Relaxed structures: OsSi2

In OsSi2, one Os atom in 16 (site 1 of 2) was replaced by Co or Ir. All runs used one cell of 48 atoms, in which the atoms and the lattice relaxed.

OsSi2 (Cmce), relaxed in HSE06:
{"group": "Cmce", "cell": {"a": 10.127, "b": 8.086, "c": 8.197}, "sites": [["Os", "8d", 0.2149, 0, 0], ["Os", "8f", 0, 0.1883, 0.1819], ["Si", "16g", 0.127, 0.0524, 0.7241], ["Si", "16g", 0.1283, 0.2225, 0.4414]]}

Co substituting for Os (site 1 of 2) in OsSi2 (Cmce), 1 in 16, spin-polarized, relaxed in r2SCAN:
{"group": "C2", "cell": {"a": 18.247, "b": 10.178, "c": 8.086, "beta": 115.97}, "sites": [["Co", "2a", 0, 0.221, 0], ["Os", "2a", 0, 0.7839, 0], ["Os", "2b", 0, 0.2846, 0.5], ["Os", "2b", 0, 0.7143, 0.5], ["Os", "4c", 0.091, 0.4986, 0.7817], ["Os", "4c", 0.092, 0.9986, 0.2825], ["Os", "4c", 0.1577, 0.0016, 0.8489], ["Os", "4c", 0.1591, 0.4996, 0.3485], ["Os", "4c", 0.249, 0.2844, 0.2496], ["Os", "4c", 0.2496, 0.2147, 0.7508], ["Si", "4c", 0.0259, 0.1317, 0.7563], ["Si", "4c", 0.0283, 0.8724, 0.751], ["Si", "4c", 0.0287, 0.3708, 0.2486], ["Si", "4c", 0.0293, 0.6279, 0.2519], ["Si", "4c", 0.1104, 0.3717, 0.0614], ["Si", "4c", 0.1116, 0.1265, 0.5618], ["Si", "4c", 0.1125, 0.8726, 0.5631], ["Si", "4c", 0.1128, 0.6271, 0.0609], ["Si", "4c", 0.1334, 0.1293, 0.0854], ["Si", "4c", 0.1377, 0.8731, 0.0865], ["Si", "4c", 0.1379, 0.3725, 0.5864], ["Si", "4c", 0.1381, 0.6265, 0.5868], ["Si", "4c", 0.2209, 0.1273, 0.4442], ["Si", "4c", 0.2215, 0.3725, 0.9444], ["Si", "4c", 0.2215, 0.8711, 0.4433], ["Si", "4c", 0.2218, 0.6276, 0.943]]}

Co substituting for Os (site 1 of 2) in OsSi2 (Cmce), 1 in 16, spin-polarized, relaxed in PBEsol:
{"group": "C2", "cell": {"a": 18.226, "b": 10.129, "c": 8.088, "beta": 116.12}, "sites": [["Co", "2a", 0, 0.2195, 0], ["Os", "2a", 0, 0.7852, 0], ["Os", "2b", 0, 0.2862, 0.5], ["Os", "2b", 0, 0.7135, 0.5], ["Os", "4c", 0.0904, 0.4987, 0.7792], ["Os", "4c", 0.0912, 0.9994, 0.2799], ["Os", "4c", 0.1584, 0.0014, 0.8481], ["Os", "4c", 0.1593, 0.499, 0.3467], ["Os", "4c", 0.2492, 0.2855, 0.2498], ["Os", "4c", 0.2497, 0.2135, 0.7507], ["Si", "4c", 0.0272, 0.1322, 0.7567], ["Si", "4c", 0.029, 0.8719, 0.7513], ["Si", "4c", 0.0291, 0.3702, 0.2484], ["Si", "4c", 0.0299, 0.6285, 0.252], ["Si", "4c", 0.1097, 0.3714, 0.0581], ["Si", "4c", 0.1111, 0.1265, 0.5601], ["Si", "4c", 0.112, 0.873, 0.5611], ["Si", "4c", 0.1121, 0.6268, 0.0588], ["Si", "4c", 0.134, 0.1293, 0.0842], ["Si", "4c", 0.1382, 0.8734, 0.0857], ["Si", "4c", 0.1384, 0.3725, 0.5858], ["Si", "4c", 0.1385, 0.6263, 0.5859], ["Si", "4c", 0.2204, 0.1278, 0.4432], ["Si", "4c", 0.2208, 0.8706, 0.4423], ["Si", "4c", 0.2209, 0.3718, 0.9433], ["Si", "4c", 0.2211, 0.6281, 0.9419]]}

Co substituting for Os (site 1 of 2) in OsSi2 (Cmce), 1 in 16, spin-polarized, relaxed in HSE06:
{"group": "C2", "cell": {"a": 18.19, "b": 10.136, "c": 8.06, "beta": 115.87}, "sites": [["Co", "2a", 0, 0.217, 0], ["Os", "2a", 0, 0.7848, 0], ["Os", "2b", 0, 0.2851, 0.5], ["Os", "2b", 0, 0.7135, 0.5], ["Os", "4c", 0.0904, 0.4982, 0.7816], ["Os", "4c", 0.0914, 0.9989, 0.2812], ["Os", "4c", 0.1583, 0.0012, 0.8485], ["Os", "4c", 0.1601, 0.5006, 0.3498], ["Os", "4c", 0.249, 0.2851, 0.2496], ["Os", "4c", 0.2495, 0.2144, 0.7507], ["Si", "4c", 0.0267, 0.1316, 0.7562], ["Si", "4c", 0.0288, 0.872, 0.7512], ["Si", "4c", 0.0299, 0.6285, 0.2523], ["Si", "4c", 0.03, 0.3714, 0.2503], ["Si", "4c", 0.1105, 0.3718, 0.0626], ["Si", "4c", 0.1114, 0.1265, 0.5612], ["Si", "4c", 0.1122, 0.8725, 0.5619], ["Si", "4c", 0.1126, 0.6272, 0.0609], ["Si", "4c", 0.1342, 0.1288, 0.0851], ["Si", "4c", 0.138, 0.873, 0.0862], ["Si", "4c", 0.1382, 0.3727, 0.5867], ["Si", "4c", 0.1383, 0.6266, 0.5871], ["Si", "4c", 0.2203, 0.1279, 0.4434], ["Si", "4c", 0.2209, 0.372, 0.9441], ["Si", "4c", 0.221, 0.871, 0.4424], ["Si", "4c", 0.2215, 0.6277, 0.9428]]}

Ir substituting for Os (site 1 of 2) in OsSi2 (Cmce), 1 in 16, relaxed in r2SCAN:
{"group": "C2", "cell": {"a": 18.326, "b": 10.197, "c": 8.119, "beta": 116.3}, "sites": [["Ir", "2a", 0, 0.2177, 0], ["Os", "2a", 0, 0.7834, 0], ["Os", "2b", 0, 0.285, 0.5], ["Os", "2b", 0, 0.7145, 0.5], ["Os", "4c", 0.0918, 0.4996, 0.7812], ["Os", "4c", 0.0921, 0.0002, 0.2812], ["Os", "4c", 0.1576, 0.0008, 0.8475], ["Os", "4c", 0.1581, 0.4989, 0.3468], ["Os", "4c", 0.2499, 0.7844, 0.7497], ["Os", "4c", 0.2499, 0.7151, 0.2501], ["Si", "4c", 0.0277, 0.1282, 0.7491], ["Si", "4c", 0.0279, 0.8708, 0.7509], ["Si", "4c", 0.0286, 0.6287, 0.2516], ["Si", "4c", 0.0288, 0.3735, 0.2538], ["Si", "4c", 0.112, 0.8728, 0.5607], ["Si", "4c", 0.1123, 0.6274, 0.0603], ["Si", "4c", 0.1125, 0.1272, 0.5602], ["Si", "4c", 0.1136, 0.3741, 0.06], ["Si", "4c", 0.1373, 0.8724, 0.0856], ["Si", "4c", 0.1377, 0.6268, 0.5857], ["Si", "4c", 0.1381, 0.3725, 0.5869], ["Si", "4c", 0.1382, 0.1269, 0.0867], ["Si", "4c", 0.2212, 0.8714, 0.4437], ["Si", "4c", 0.2213, 0.6283, 0.9441], ["Si", "4c", 0.2216, 0.1281, 0.4443], ["Si", "4c", 0.2223, 0.3718, 0.9442]]}

Ir substituting for Os (site 1 of 2) in OsSi2 (Cmce), 1 in 16, relaxed in PBEsol:
{"group": "C2", "cell": {"a": 18.287, "b": 10.154, "c": 8.122, "beta": 116.33}, "sites": [["Ir", "2a", 0, 0.7858, 0], ["Os", "2a", 0, 0.2142, 0], ["Os", "2b", 0, 0.2859, 0.5], ["Os", "2b", 0, 0.714, 0.5], ["Os", "4c", 0.0909, 0.5006, 0.4031], ["Os", "4c", 0.0911, 0.9993, 0.9039], ["Os", "4c", 0.1586, 0.5011, 0.9714], ["Os", "4c", 0.1587, 0.9993, 0.4708], ["Os", "4c", 0.2497, 0.2861, 0.2495], ["Os", "4c", 0.2499, 0.7144, 0.2498], ["Si", "4c", 0.0291, 0.872, 0.3087], ["Si", "4c", 0.0292, 0.1291, 0.3068], ["Si", "4c", 0.0295, 0.3706, 0.807], ["Si", "4c", 0.0296, 0.6273, 0.8054], ["Si", "4c", 0.1115, 0.3728, 0.1647], ["Si", "4c", 0.1117, 0.1269, 0.6647], ["Si", "4c", 0.1122, 0.8729, 0.6661], ["Si", "4c", 0.1128, 0.6261, 0.1676], ["Si", "4c", 0.138, 0.1271, 0.1912], ["Si", "4c", 0.1381, 0.3733, 0.6913], ["Si", "4c", 0.1386, 0.6273, 0.6911], ["Si", "4c", 0.139, 0.8737, 0.1924], ["Si", "4c", 0.2202, 0.3711, 0.4977], ["Si", "4c", 0.2205, 0.1289, 0.9983], ["Si", "4c", 0.2209, 0.8714, 0.9986], ["Si", "4c", 0.2213, 0.6289, 0.4998]]}

Ir substituting for Os (site 1 of 2) in OsSi2 (Cmce), 1 in 16, relaxed in HSE06:
{"group": "C2", "cell": {"a": 18.258, "b": 10.158, "c": 8.099, "beta": 116.29}, "sites": [["Ir", "2a", 0, 0.784, 0], ["Os", "2a", 0, 0.2155, 0], ["Os", "2b", 0, 0.2861, 0.5], ["Os", "2b", 0, 0.7141, 0.5], ["Os", "4c", 0.0911, 0.5005, 0.4025], ["Os", "4c", 0.0914, 0.9995, 0.9036], ["Os", "4c", 0.1583, 0.9993, 0.4694], ["Os", "4c", 0.1587, 0.5011, 0.9708], ["Os", "4c", 0.2499, 0.2857, 0.2498], ["Os", "4c", 0.2499, 0.2147, 0.75], ["Si", "4c", 0.0285, 0.8717, 0.3075], ["Si", "4c", 0.0286, 0.1294, 0.3058], ["Si", "4c", 0.0293, 0.3709, 0.8065], ["Si", "4c", 0.0294, 0.6269, 0.8047], ["Si", "4c", 0.1117, 0.1271, 0.664], ["Si", "4c", 0.1119, 0.3727, 0.1644], ["Si", "4c", 0.1122, 0.8727, 0.6654], ["Si", "4c", 0.1131, 0.6261, 0.1673], ["Si", "4c", 0.1377, 0.1274, 0.1903], ["Si", "4c", 0.138, 0.3733, 0.6906], ["Si", "4c", 0.1385, 0.6274, 0.6904], ["Si", "4c", 0.1387, 0.8733, 0.1913], ["Si", "4c", 0.2206, 0.1289, 0.9982], ["Si", "4c", 0.2206, 0.3714, 0.4978], ["Si", "4c", 0.221, 0.8715, 0.9985], ["Si", "4c", 0.2216, 0.6286, 0.4999]]}
